Relaxed structures: Ba3Sc2O6

Films of Ba3Sc2O6 with (101) faces were cut to different thicknesses. Each has the bulk's composition, and bare surfaces. The in-plane lattice was held at the bulk's, and all atoms relaxed.

The (101) surface of Ba3Sc2O6 (I4/mmm), 4.0 Å film, relaxed in PBEsol:
11
Lattice="4.1207 0 0 -2.0604 10.7823 0 0 0 16.3554" pbc="T T F"
O 0 8.992 6.493
Sc 2.06 8.634 6.756
O 2.06 6.791 7.415
Ba 2.06 4.247 7.494
O 0 2.136 7.836
Ba 2.06 0.394 8.178
O 2.06 9.434 8.52
O 0 4.779 8.941
Ba 0 7.323 8.862
Sc 0 2.935 9.599
O 2.06 2.577 9.862

The (101) surface of Ba3Sc2O6 (I4/mmm), 8.1 Å film, relaxed in PBEsol:
22
Lattice="4.1207 0 0 -2.0604 10.7823 0 0 0 20.4004" pbc="T T F"
O 0 8.882 6.422
Sc 2.06 8.486 6.693
O 2.06 6.688 7.398
Ba 2.06 4.128 7.635
O 0 2.259 7.87
Ba 2.06 0.357 8.033
O 2.06 9.46 8.425
Ba 0 7.339 8.939
O 0 4.743 9.404
Sc 0 2.823 9.82
O 2.06 2.46 9.947
O 0 9.898 10.453
Sc 2.06 9.535 10.58
O 2.06 7.615 10.996
Ba 2.06 5.019 11.462
O 0 2.897 11.975
Ba 2.06 1.218 12.367
O 2.06 10.098 12.531
Ba 0 8.229 12.766
O 0 5.669 13.003
Sc 0 3.871 13.707
O 2.06 3.475 13.978

The (101) surface of Ba3Sc2O6 (I4/mmm), 12.1 Å film, relaxed in PBEsol:
33
Lattice="4.1207 0 0 -2.0604 10.7823 0 0 0 24.4454" pbc="T T F"
O 0 8.908 6.439
Sc 2.06 8.497 6.712
O 2.06 6.703 7.405
Ba 2.06 4.131 7.611
O 0 2.33 7.827
Ba 2.06 0.361 8.032
O 2.06 9.47 8.45
Ba 0 7.33 8.968
O 0 4.794 9.487
Sc 0 2.865 9.802
O 2.06 2.539 9.865
O 0 9.872 10.44
Sc 2.06 9.478 10.583
O 2.06 7.575 11.033
Ba 2.06 4.942 11.525
O 0 2.923 11.936
Ba 2.06 1.181 12.223
O 2.06 10.222 12.509
Ba 0 8.203 12.92
O 0 5.57 13.412
Sc 0 3.667 13.863
O 2.06 3.273 14.005
Sc 2.06 10.28 14.643
O 0 10.606 14.58
O 2.06 8.351 14.958
Ba 2.06 5.815 15.477
O 0 3.675 15.995
Ba 2.06 2.002 16.413
O 0 0.032 16.619
Ba 0 9.014 16.835
O 0 6.442 17.04
Sc 0 4.648 17.734
O 2.06 4.237 18.006
